Relaxed structures: ScNi2In

In ScNi2In, every Ni atom was replaced by Ir or Pt. Each began in the structure of ScNi2In, and the atoms and the lattice relaxed within its symmetry.

ScNi2In (Fm-3m), relaxed in AM05+SOC (VASP):
{"group": "Fm-3m", "cell": {"a": 6.185}, "sites": [["In", "4b", 0, 0, 0.5], ["Ni", "8c", 0.25, 0.25, 0.25], ["Sc", "4a", 0, 0, 0]]}

ScNi2In (Fm-3m), relaxed in TPSS (VASP):
{"group": "Fm-3m", "cell": {"a": 6.218}, "sites": [["In", "4b", 0, 0, 0.5], ["Ni", "8c", 0.25, 0.25, 0.25], ["Sc", "4a", 0, 0, 0]]}

ScIr2In (Fm-3m), relaxed in AM05+SOC (VASP):
{"group": "Fm-3m", "cell": {"a": 6.379}, "sites": [["In", "4b", 0, 0, 0.5], ["Ir", "8c", 0.25, 0.25, 0.25], ["Sc", "4a", 0, 0, 0]]}

ScIr2In (Fm-3m), relaxed in TPSS (VASP):
{"group": "Fm-3m", "cell": {"a": 6.424}, "sites": [["In", "4b", 0, 0, 0.5], ["Ir", "8c", 0.25, 0.25, 0.25], ["Sc", "4a", 0, 0, 0]]}

ScPt2In (Fm-3m), relaxed in AM05+SOC (VASP):
{"group": "Fm-3m", "cell": {"a": 6.498}, "sites": [["In", "4b", 0, 0, 0.5], ["Pt", "8c", 0.25, 0.25, 0.25], ["Sc", "4a", 0, 0, 0]]}

ScPt2In (Fm-3m), relaxed in TPSS (VASP):
{"group": "Fm-3m", "cell": {"a": 6.554}, "sites": [["In", "4b", 0, 0, 0.5], ["Pt", "8c", 0.25, 0.25, 0.25], ["Sc", "4a", 0, 0, 0]]}

ScPt2In (Fm-3m), relaxed in TM (VASP):
{"group": "Fm-3m", "cell": {"a": 6.523}, "sites": [["In", "4b", 0, 0, 0.5], ["Pt", "8c", 0.25, 0.25, 0.25], ["Sc", "4a", 0, 0, 0]]}

ScIr2In (Fm-3m), held on the lattice of ScNi2In, relaxed in r2SCAN (our DFT code):
{"group": "Fm-3m", "cell": {"a": 6.221}, "sites": [["In", "4b", 0, 0, 0.5], ["Ir", "8c", 0.25, 0.25, 0.25], ["Sc", "4a", 0, 0, 0]]}

ScIr2In (Fm-3m), held on the lattice of ScNi2In, relaxed in PBEsol (our DFT code):
{"group": "Fm-3m", "cell": {"a": 6.183}, "sites": [["In", "4b", 0, 0, 0.5], ["Ir", "8c", 0.25, 0.25, 0.25], ["Sc", "4a", 0, 0, 0]]}

ScIr2In (Fm-3m), held on the lattice of ScNi2In, relaxed in AM05+SOC (VASP):
{"group": "Fm-3m", "cell": {"a": 6.186}, "sites": [["In", "4b", 0, 0, 0.5], ["Ir", "8c", 0.25, 0.25, 0.25], ["Sc", "4a", 0, 0, 0]]}

ScIr2In (Fm-3m), held on the lattice of ScNi2In, relaxed in TPSS (VASP):
{"group": "Fm-3m", "cell": {"a": 6.218}, "sites": [["In", "4b", 0, 0, 0.5], ["Ir", "8c", 0.25, 0.25, 0.25], ["Sc", "4a", 0, 0, 0]]}

ScIr2In (Fm-3m), held on the lattice of ScNi2In, relaxed in TM (VASP):
{"group": "Fm-3m", "cell": {"a": 6.205}, "sites": [["In", "4b", 0, 0, 0.5], ["Ir", "8c", 0.25, 0.25, 0.25], ["Sc", "4a", 0, 0, 0]]}
